Relaxed structures: Al2CO

In Al2CO, one Al atom in 16 (next to 3 C and 2 O) was replaced by Ti or Sn. All runs used one cell of 32 atoms, in which the atoms and the lattice relaxed.

Al2CO (P-6m2), relaxed in PBEsol (GPAW):
{"group": "P-6m2", "cell": {"a": 3.461, "c": 4.076}, "sites": [["Al", "1c", "1/3", "2/3", 0], ["Al", "1f", "2/3", "1/3", 0.5], ["C", "1d", "1/3", "2/3", 0.5], ["O", "1e", "2/3", "1/3", 0]]}

Ti substituting for Al (next to 3 C and 2 O) in Al2CO (P-6m2), 1 in 16, spin-polarized, relaxed in PBEsol (GPAW):
{"group": "P-6m2", "cell": {"a": 6.957, "c": 8.16}, "sites": [["Al", "1b", 0, 0, 0.5], ["Al", "2h", "1/3", "2/3", 0.2502], ["Al", "3j", 0.0012, 0.5006, 0], ["Al", "3k", 0.001, 0.5005, 0.5], ["Al", "6n", 0.3363, 0.1682, 0.2508], ["C", "1c", "1/3", "2/3", 0], ["C", "1d", "1/3", "2/3", 0.5], ["C", "3j", 0.3406, 0.1703, 0], ["C", "3k", 0.3343, 0.1672, 0.5], ["O", "2g", 0, 0, 0.2536], ["O", "6n", 0.0021, 0.5011, 0.2494], ["Ti", "1a", 0, 0, 0]]}

Sn substituting for Al (next to 3 C and 2 O) in Al2CO (P-6m2), 1 in 16, spin-polarized, relaxed in PBEsol (GPAW):
32
Lattice="7.0767 0.0448 0.0187 -3.4996 6.0615 0 0.0224 0.0129 8.324" pbc="T T T"
Sn 0.03 0.03 1.743
Al -1.741 3.048 1.711
C 0.011 4.06 1.734
C 1.867 1.091 1.778
Al 1.771 3.088 1.932
Al 0.05 6.071 1.932
C 5.254 1.093 1.975
C 3.562 4.023 1.975
O 1.46 2.929 3.925
O -1.599 3.131 3.936
Al -0.022 4.041 3.938
O -0.244 5.88 3.925
O 0.166 0.108 4.012
Al 1.794 1.049 3.996
Al 5.451 1.239 3.972
Al 3.787 4.12 3.972
C 5.293 1.076 5.916
Al 1.782 3.069 5.915
C 3.567 4.065 5.916
Al 0.038 6.09 5.915
Al 7.074 0.056 6.041
C 1.789 1.045 6.096
Al -1.728 3.056 6.069
C 0.031 4.071 6.112
Al 5.241 1.047 7.974
Al 3.517 4.035 7.974
O 3.112 5.851 7.974
O 3.665 0.132 8.109
Al 2.058 1.201 8.059
O 5.015 2.908 8.098
O 1.936 3.127 8.109
Al 0.26 4.204 8.078
